Crystal record: LaIr2B2N (I4/mmm)

The starting structure is a calculated one, made by putting other elements into a structure from the Materials Project or the Crystallography Open Database and relaxing it with the learned potential PET-OMat.

How was it computed?
The geometry is from r2SCAN (our DFT code, 500 eV cutoff) under symmetry constraints. Values from PBEsol (our DFT code) follow a separate relaxation.

Computing times, on virtual CPUs of a shared Intel Xeon server
Method | k-points | One run
r2SCAN (our DFT code) | 10×10×10 | 60 s on 1 CPU
PBEsol (our DFT code) | 10×10×10 | 39 s on 1 CPU
LAK (VASP) | 10×10×10 | not given
r2SCAN-L (VASP) | 10×10×10 | not given
HSE06 (our DFT code) | 8×8×8 | 82 s on 4 CPUs
One run is the wall time to compute the 6-atom cell from scratch, at fixed geometry with those k-points, plus any analysis of its bands, orbitals and charges, which differs between methods.

The plasma energy is the unscreened one, from the bands' slopes on the Fermi surface, which was sampled on a fine grid of its own, and not on the k-mesh. It is not the plasmon's energy, which is shifted by transitions between bands. Among metals that have been measured, Drude fits to optical data mostly come within 10% of such values for simple and noble metals. They are up to about 40% lower for transition metals and their compounds, and lower still for strongly correlated ones. The mean over directions is a root mean square. Spin-orbit coupling can matter with Ir: in tests on metals with 5d elements, it lowered the plasma energy by 5% typically and 17% at most. The resistivity is only the part that phonons cause in a perfect, ordered crystal, by the Boltzmann equation with harmonic phonons and no thermal expansion. In tests, half of 74 compounds measured 1.1 to 2 times r2SCAN's value, or 1.2 to 2.1 times PBEsol's, in part from their defects. A quarter measured more, carbides often several times as much, and a few about a third less than was computed. Spin-orbit coupling is left out, and can matter with Ir: in tests with Ta, W, Re, Ir and Pt, leaving it out put the resistivity 4 to 36% low. The mean over directions is the inverse of the mean conductivity, and is near a polycrystal's value.

Where are the atoms?
data_LaIr2B2N
_symmetry_space_group_name_H-M 'I4/mmm'
_symmetry_Int_Tables_number 139
_cell_length_a 3.896
_cell_length_b 3.896
_cell_length_c 10.119
_cell_angle_alpha 90
_cell_angle_beta 90
_cell_angle_gamma 90
loop_
_atom_site_label
_atom_site_fract_x
_atom_site_fract_y
_atom_site_fract_z
B1 0 0 0.354
N1 0 0 0.5
La1 0 0 0
Ir1 0 0.5 0.25

What does the calculation predict?
Property | Method and value
Formation energy (eV/atom) | r2SCAN gives −1.054, PBEsol gives −0.999
Volume per atom (Å³) | r2SCAN gives 12.80, PBEsol gives 12.57
Resistivity from phonons at 300 K (mean over directions), in μΩ cm | r2SCAN gives 17.6, PBEsol gives 16.8
Drude plasma energy (mean over directions), in eV | r2SCAN gives 3.64, PBEsol gives 3.79

It has no band gap in r2SCAN. It has none in HSE06 either.

What is known of its stability?
At 0 K, r2SCAN finds no imaginary vibration in a supercell of 384 atoms.